Relaxed structures: LaYO3

In LaYO3, every La atom was replaced by Sc, Ti or Lu. Each began in the structure of LaYO3, and the atoms and the lattice relaxed within its symmetry.

LuYO3 (P3m1), relaxed in PBE (VASP):
{"group": "P3m1", "cell": {"a": 3.618, "c": 5.833}, "sites": [["Lu", "1c", "2/3", "1/3", 0.2569], ["O", "1a", 0, 0, 0.3463], ["O", "1b", "1/3", "2/3", 0.0005], ["O", "1c", "2/3", "1/3", 0.6394], ["Y", "1a", 0, 0, 0.7569]]}

LuYO3 (P3m1), held on the lattice of LaYO3, relaxed in PBE (VASP):
{"group": "P3m1", "cell": {"a": 3.812, "c": 6.047}, "sites": [["Lu", "1c", "2/3", "1/3", 0.2714], ["O", "1a", 0, 0, 0.3463], ["O", "1b", "1/3", "2/3", 0.9906], ["O", "1c", "2/3", "1/3", 0.6374], ["Y", "1a", 0, 0, 0.7543]]}
